Relaxed structures: Ga7P2Sb5

One point defect at a time was put into Ga7P2Sb5: Sb-on-P antisite (site 1 of 2); Ga vacancy (site 7 of 7). The perfect cell has 42 atoms. Its lattice was held, and the atoms relaxed.

Ga7P2Sb5 (Cm), relaxed in r2SCAN:
{"group": "Cm", "cell": {"a": 7.286, "b": 4.207, "c": 24.169, "beta": 95.77}, "sites": [["Ga", "2a", 0.0736, 0.5, 0.7206], ["Ga", "2a", 0.1405, 0, 0.4216], ["Ga", "2a", 0.2153, 0.5, 0.1461], ["Ga", "2a", 0.2902, 0, 0.8705], ["Ga", "2a", 0.357, 0.5, 0.5711], ["Ga", "2a", 0.424, 0, 0.2722], ["Ga", "2a", 0.4988, 0.5, 0.9964], ["P", "2a", 0.3913, 0, 0.1742], ["P", "2a", 0.4661, 0.5, 0.8982], ["Sb", "2a", 0.0369, 0.5, 0.6106], ["Sb", "2a", 0.104, 0, 0.312], ["Sb", "2a", 0.1786, 0.5, 0.0358], ["Sb", "2a", 0.2533, 0, 0.7597], ["Sb", "2a", 0.3204, 0.5, 0.4613]]}

Ga7P2Sb5 (Cm), relaxed in PBEsol:
{"group": "Cm", "cell": {"a": 7.26, "b": 4.192, "c": 24.089, "beta": 95.77}, "sites": [["Ga", "2a", 0.0736, 0.5, 0.7208], ["Ga", "2a", 0.1403, 0, 0.4213], ["Ga", "2a", 0.2154, 0.5, 0.1463], ["Ga", "2a", 0.2904, 0, 0.871], ["Ga", "2a", 0.3571, 0.5, 0.5711], ["Ga", "2a", 0.4239, 0, 0.2717], ["Ga", "2a", 0.4987, 0.5, 0.9963], ["P", "2a", 0.3912, 0, 0.1736], ["P", "2a", 0.466, 0.5, 0.8979], ["Sb", "2a", 0.0371, 0.5, 0.6108], ["Sb", "2a", 0.1039, 0, 0.3118], ["Sb", "2a", 0.1786, 0.5, 0.0359], ["Sb", "2a", 0.2534, 0, 0.7602], ["Sb", "2a", 0.3203, 0.5, 0.4613]]}

A neutral Sb-on-P antisite (site 1 of 2) in Ga7P2Sb5 (Cm), 42-atom cell, relaxed in r2SCAN:
42
Lattice="-6.3103 -3.6432 0 6.3103 -3.6432 0 2.1034 1.2144 24.0469" pbc="T T T"
Ga -2.103 -3.654 0.134
Ga 2.112 -3.638 0.134
Ga 6.301 -3.638 0.134
P -2.102 -3.655 2.487
P 2.113 -3.638 2.488
P 6.301 -3.637 2.487
Ga -4.205 -2.429 3.133
Ga 0 -2.427 3.133
Ga 4.206 -2.429 3.152
Sb -4.205 -2.43 5.786
Sb 0 -2.426 5.786
Sb 4.205 -2.43 5.799
Ga 0.002 -4.857 6.709
Ga -2.103 -1.217 6.724
Ga 2.102 -1.213 6.724
Sb 0.002 -4.857 9.34
Sb -2.103 -1.215 9.36
Sb 2.103 -1.213 9.36
Ga -2.097 -3.647 10.288
Ga 2.099 -3.646 10.288
Ga 6.31 -3.636 10.288
Sb -2.089 -3.653 12.92
Sb 2.088 -3.652 12.92
Sb 6.309 -3.626 12.92
Ga -4.186 -2.442 13.857
Ga -0.001 -2.404 13.857
Ga 4.184 -2.442 13.859
Sb -4.175 -2.447 16.486
Sb 0 -2.393 16.486
Sb 4.176 -2.447 16.487
Ga 0 -4.858 17.279
Ga -2.103 -1.215 17.496
Ga 2.103 -1.214 17.496
Sb 0 -4.858 19.868
P -2.104 -1.215 19.869
P 2.103 -1.214 19.869
Ga -2.258 -3.554 20.606
Ga 2.258 -3.554 20.605
Ga 0 -0.178 20.606
Sb -2.124 -3.632 23.243
Sb 2.124 -3.632 23.242
Sb 0 -0.024 23.243

A neutral Sb-on-P antisite (site 1 of 2) in Ga7P2Sb5 (Cm), 42-atom cell, relaxed in PBEsol:
42
Lattice="-6.2873 -3.63 0 6.2873 -3.63 0 2.0958 1.21 23.9671" pbc="T T T"
Ga -2.096 -3.641 0.133
Ga 2.104 -3.625 0.134
Ga 6.278 -3.624 0.133
P -2.095 -3.642 2.483
P 2.105 -3.625 2.483
P 6.278 -3.623 2.483
Ga -4.19 -2.421 3.11
Ga 0 -2.418 3.11
Ga 4.19 -2.421 3.132
Sb -4.188 -2.422 5.756
Sb 0 -2.416 5.756
Sb 4.189 -2.421 5.771
Ga 0.003 -4.838 6.68
Ga -2.095 -1.213 6.699
Ga 2.094 -1.208 6.699
Sb 0.002 -4.839 9.301
Sb -2.095 -1.211 9.325
Sb 2.095 -1.209 9.325
Ga -2.089 -3.635 10.256
Ga 2.09 -3.633 10.256
Ga 6.287 -3.621 10.256
Sb -2.079 -3.641 12.877
Sb 2.078 -3.64 12.877
Sb 6.286 -3.61 12.877
Ga -4.168 -2.434 13.82
Ga -0.001 -2.393 13.82
Ga 4.167 -2.434 13.822
Sb -4.158 -2.439 16.437
Sb 0 -2.382 16.437
Sb 4.159 -2.439 16.439
Ga 0.001 -4.84 17.234
Ga -2.095 -1.21 17.452
Ga 2.096 -1.21 17.452
Sb 0 -4.84 19.818
P -2.096 -1.21 19.814
P 2.095 -1.21 19.814
Ga -2.253 -3.54 20.529
Ga 2.253 -3.539 20.528
Ga 0 -0.181 20.529
Sb -2.116 -3.619 23.159
Sb 2.115 -3.619 23.158
Sb -0.001 -0.023 23.159

A neutral Ga vacancy (site 7 of 7) in Ga7P2Sb5 (Cm), 42-atom cell, relaxed in r2SCAN:
41
Lattice="-6.3103 -3.6432 0 6.3103 -3.6432 0 2.1034 1.2144 24.0469" pbc="T T T"
Ga -2.094 -3.638 0.189
Ga 2.094 -3.637 0.19
Ga 0 -0.011 0.19
P -2.169 -3.681 2.554
P 2.169 -3.681 2.554
P 6.31 -3.567 2.554
Ga -4.207 -2.428 3.33
Ga 4.207 -2.429 3.33
Sb 0.001 -2.429 3.707
Sb 2.101 -6.071 5.969
Sb 4.207 -2.432 5.969
Ga -0.004 -4.333 6.607
Ga -1.651 -1.48 6.607
Ga 1.654 -1.474 6.608
Sb 0 -4.836 9.306
Sb -2.085 -1.225 9.306
Sb 2.085 -1.225 9.308
Ga -2.097 -3.64 10.304
Ga 2.097 -3.64 10.303
Ga 0 -0.007 10.303
Sb -2.116 -3.65 12.965
Sb 2.114 -3.651 12.964
Sb 6.309 -3.63 12.964
Ga 0 -2.429 13.917
Ga -4.208 -2.43 13.952
Ga 4.206 -2.429 13.952
Sb -4.206 -2.429 16.598
Sb 0.001 -2.428 16.575
Sb 4.208 -2.428 16.598
Ga 0.001 -4.853 17.564
Ga -2.099 -1.216 17.564
Ga 2.1 -1.216 17.564
P 0.001 -4.856 19.93
P -2.101 -1.215 19.93
P 2.102 -1.215 19.932
Ga -2.103 -3.643 20.612
Ga 2.104 -3.644 20.612
Ga 0 0.001 20.612
Sb -2.099 -3.641 23.284
Sb 2.104 -3.649 23.285
Sb 6.305 -3.64 23.285

A neutral Ga vacancy (site 7 of 7) in Ga7P2Sb5 (Cm), 42-atom cell, relaxed in PBEsol:
41
Lattice="-6.2873 -3.63 0 6.2873 -3.63 0 2.0958 1.21 23.9671" pbc="T T T"
Ga -2.079 -3.621 0.244
Ga 2.079 -3.62 0.246
Ga 0 -0.02 0.246
P -2.167 -3.671 2.607
P 2.165 -3.671 2.608
P 6.286 -3.549 2.608
Ga -4.192 -2.42 3.34
Ga 4.191 -2.42 3.34
Sb -0.001 -2.42 3.837
Sb 2.092 -6.05 5.976
Sb 4.19 -2.423 5.976
Ga -0.004 -4.27 6.489
Ga -1.605 -1.498 6.489
Ga 1.603 -1.495 6.49
Sb 0.001 -4.815 9.197
Sb -2.074 -1.222 9.197
Sb 2.075 -1.222 9.198
Ga -2.092 -3.628 10.218
Ga 2.093 -3.628 10.218
Ga 0 -0.004 10.218
Sb -2.11 -3.638 12.882
Sb 2.109 -3.639 12.882
Sb 6.286 -3.614 12.882
Ga 0 -2.42 13.847
Ga -4.192 -2.421 13.892
Ga 4.19 -2.42 13.892
Sb -4.189 -2.42 16.537
Sb 0.003 -2.418 16.508
Sb 4.193 -2.418 16.537
Ga 0.002 -4.833 17.518
Ga -2.089 -1.211 17.518
Ga 2.092 -1.212 17.521
P 0.001 -4.837 19.885
P -2.093 -1.211 19.885
P 2.094 -1.211 19.891
Ga -2.094 -3.629 20.567
Ga 2.097 -3.632 20.567
Ga 6.286 -3.628 20.567
Sb -2.088 -3.625 23.242
Sb 2.096 -3.642 23.242
Sb 6.277 -3.624 23.242
